Relaxed structures: NbPd3

In NbPd3, one Nb atom in 9 was replaced by Al, Ga or Y. All runs used one cell of 36 atoms, in which the atoms and the lattice relaxed.

Al substituting for Nb in NbPd3 (I4/mmm), 1 in 9, relaxed in r2SCAN:
{"group": "I4/mmm", "cell": {"a": 11.717, "c": 7.968}, "sites": [["Al", "2a", 0, 0, 0], ["Nb", "8h", 0.1676, 0.1676, 0.5], ["Nb", "8i", 0, 0.3323, 0], ["Pd", "2b", 0, 0, 0.5], ["Pd", "4d", 0, 0.5, 0.25], ["Pd", "8h", 0.1671, 0.1671, 0], ["Pd", "8j", 0, 0.3329, 0.5], ["Pd", "16k", 0.1667, 0.3333, 0.25], ["Pd", "16n", 0, 0.166, 0.2503]]}

Al substituting for Nb in NbPd3 (I4/mmm), 1 in 9, relaxed in PBEsol:
{"group": "I4/mmm", "cell": {"a": 11.645, "c": 7.911}, "sites": [["Al", "2a", 0, 0, 0], ["Nb", "8h", 0.1675, 0.1675, 0.5], ["Nb", "8i", 0, 0.3323, 0], ["Pd", "2b", 0, 0, 0.5], ["Pd", "4d", 0, 0.5, 0.25], ["Pd", "8h", 0.1672, 0.1672, 0], ["Pd", "8j", 0, 0.333, 0.5], ["Pd", "16k", 0.1667, 0.3333, 0.25], ["Pd", "16n", 0, 0.1661, 0.2504]]}

Al substituting for Nb in NbPd3 (I4/mmm), 1 in 9, relaxed in HSE06:
{"group": "I4/mmm", "cell": {"a": 11.675, "c": 7.957}, "sites": [["Al", "2a", 0, 0, 0], ["Nb", "8h", 0.1676, 0.1676, 0.5], ["Nb", "8i", 0, 0.3321, 0], ["Pd", "2b", 0, 0, 0.5], ["Pd", "4d", 0, 0.5, 0.25], ["Pd", "8h", 0.1676, 0.1676, 0], ["Pd", "8j", 0, 0.3332, 0.5], ["Pd", "16k", 0.1667, 0.3333, 0.25], ["Pd", "16n", 0, 0.1662, 0.2506]]}

Al substituting for Nb in NbPd3 (I4/mmm), 1 in 9, relaxed in HISS:
{"group": "I4/mmm", "cell": {"a": 11.654, "c": 7.942}, "sites": [["Al", "2a", 0, 0, 0], ["Nb", "8h", 0.1677, 0.1677, 0.5], ["Nb", "8i", 0, 0.332, 0], ["Pd", "2b", 0, 0, 0.5], ["Pd", "4d", 0, 0.5, 0.25], ["Pd", "8h", 0.1675, 0.1675, 0], ["Pd", "8j", 0, 0.3333, 0.5], ["Pd", "16k", 0.1667, 0.3333, 0.25], ["Pd", "16n", 0, 0.1662, 0.2507]]}

Ga substituting for Nb in NbPd3 (I4/mmm), 1 in 9, relaxed in r2SCAN:
{"group": "I4/mmm", "cell": {"a": 11.723, "c": 7.968}, "sites": [["Ga", "2a", 0, 0, 0], ["Nb", "8h", 0.1678, 0.1678, 0.5], ["Nb", "8i", 0, 0.3327, 0], ["Pd", "2b", 0, 0, 0.5], ["Pd", "4d", 0, 0.5, 0.25], ["Pd", "8h", 0.1677, 0.1677, 0], ["Pd", "8j", 0, 0.3328, 0.5], ["Pd", "16k", 0.1666, 0.3334, 0.25], ["Pd", "16n", 0, 0.1662, 0.2508]]}

Ga substituting for Nb in NbPd3 (I4/mmm), 1 in 9, relaxed in PBEsol:
{"group": "I4/mmm", "cell": {"a": 11.65, "c": 7.91}, "sites": [["Ga", "2a", 0, 0, 0], ["Nb", "8h", 0.1676, 0.1676, 0.5], ["Nb", "8i", 0, 0.3326, 0], ["Pd", "2b", 0, 0, 0.5], ["Pd", "4d", 0, 0.5, 0.25], ["Pd", "8h", 0.1677, 0.1677, 0], ["Pd", "8j", 0, 0.3329, 0.5], ["Pd", "16k", 0.1666, 0.3334, 0.25], ["Pd", "16n", 0, 0.1663, 0.2509]]}

Ga substituting for Nb in NbPd3 (I4/mmm), 1 in 9, relaxed in HSE06:
{"group": "I4/mmm", "cell": {"a": 11.681, "c": 7.959}, "sites": [["Ga", "2a", 0, 0, 0], ["Nb", "8h", 0.1678, 0.1678, 0.5], ["Nb", "8i", 0, 0.3325, 0], ["Pd", "2b", 0, 0, 0.5], ["Pd", "4d", 0, 0.5, 0.25], ["Pd", "8h", 0.1681, 0.1681, 0], ["Pd", "8j", 0, 0.3332, 0.5], ["Pd", "16k", 0.1666, 0.3334, 0.25], ["Pd", "16n", 0, 0.1665, 0.2513]]}

Ga substituting for Nb in NbPd3 (I4/mmm), 1 in 9, relaxed in HISS:
{"group": "I4/mmm", "cell": {"a": 11.659, "c": 7.943}, "sites": [["Ga", "2a", 0, 0, 0], ["Nb", "8h", 0.1679, 0.1679, 0.5], ["Nb", "8i", 0, 0.3324, 0], ["Pd", "2b", 0, 0, 0.5], ["Pd", "4d", 0, 0.5, 0.25], ["Pd", "8h", 0.1679, 0.1679, 0], ["Pd", "8j", 0, 0.3332, 0.5], ["Pd", "16k", 0.1666, 0.3334, 0.25], ["Pd", "16n", 0, 0.1665, 0.2513]]}

Y substituting for Nb in NbPd3 (I4/mmm), 1 in 9, relaxed in r2SCAN:
{"group": "I4/mmm", "cell": {"a": 11.771, "c": 8.045}, "sites": [["Nb", "8h", 0.1672, 0.1672, 0.5], ["Nb", "8i", 0, 0.3324, 0], ["Pd", "2b", 0, 0, 0.5], ["Pd", "4d", 0, 0.5, 0.25], ["Pd", "8h", 0.1707, 0.1707, 0], ["Pd", "8j", 0, 0.3376, 0.5], ["Pd", "16k", 0.1665, 0.3335, 0.25], ["Pd", "16n", 0, 0.1702, 0.2583], ["Y", "2a", 0, 0, 0]]}

Y substituting for Nb in NbPd3 (I4/mmm), 1 in 9, relaxed in PBEsol:
{"group": "I4/mmm", "cell": {"a": 11.695, "c": 7.986}, "sites": [["Nb", "8h", 0.1672, 0.1672, 0.5], ["Nb", "8i", 0, 0.3323, 0], ["Pd", "2b", 0, 0, 0.5], ["Pd", "4d", 0, 0.5, 0.25], ["Pd", "8h", 0.1706, 0.1706, 0], ["Pd", "8j", 0, 0.3371, 0.5], ["Pd", "16k", 0.1665, 0.3335, 0.25], ["Pd", "16n", 0, 0.1701, 0.2577], ["Y", "2a", 0, 0, 0]]}

Y substituting for Nb in NbPd3 (I4/mmm), 1 in 9, relaxed in r2SCAN+rVV10:
{"group": "I4/mmm", "cell": {"a": 11.727, "c": 8.015}, "sites": [["Nb", "8h", 0.1672, 0.1672, 0.5], ["Nb", "8i", 0, 0.3324, 0], ["Pd", "2b", 0, 0, 0.5], ["Pd", "4d", 0, 0.5, 0.25], ["Pd", "8h", 0.1705, 0.1705, 0], ["Pd", "8j", 0, 0.3373, 0.5], ["Pd", "16k", 0.1665, 0.3335, 0.25], ["Pd", "16n", 0, 0.1701, 0.2579], ["Y", "2a", 0, 0, 0]]}

Y substituting for Nb in NbPd3 (I4/mmm), 1 in 9, relaxed in HSE06:
{"group": "I4/mmm", "cell": {"a": 11.729, "c": 8.034}, "sites": [["Nb", "8h", 0.1673, 0.1673, 0.5], ["Nb", "8i", 0, 0.3327, 0], ["Pd", "2b", 0, 0, 0.5], ["Pd", "4d", 0, 0.5, 0.25], ["Pd", "8h", 0.1709, 0.1709, 0], ["Pd", "8j", 0, 0.3379, 0.5], ["Pd", "16k", 0.1665, 0.3335, 0.25], ["Pd", "16n", 0, 0.1703, 0.2585], ["Y", "2a", 0, 0, 0]]}

Y substituting for Nb in NbPd3 (I4/mmm), 1 in 9, relaxed in HISS:
{"group": "I4/mmm", "cell": {"a": 11.71, "c": 8.018}, "sites": [["Nb", "8h", 0.1674, 0.1674, 0.5], ["Nb", "8i", 0, 0.3329, 0], ["Pd", "2b", 0, 0, 0.5], ["Pd", "4d", 0, 0.5, 0.25], ["Pd", "8h", 0.1707, 0.1707, 0], ["Pd", "8j", 0, 0.3381, 0.5], ["Pd", "16k", 0.1665, 0.3335, 0.25], ["Pd", "16n", 0, 0.1704, 0.2587], ["Y", "2a", 0, 0, 0]]}
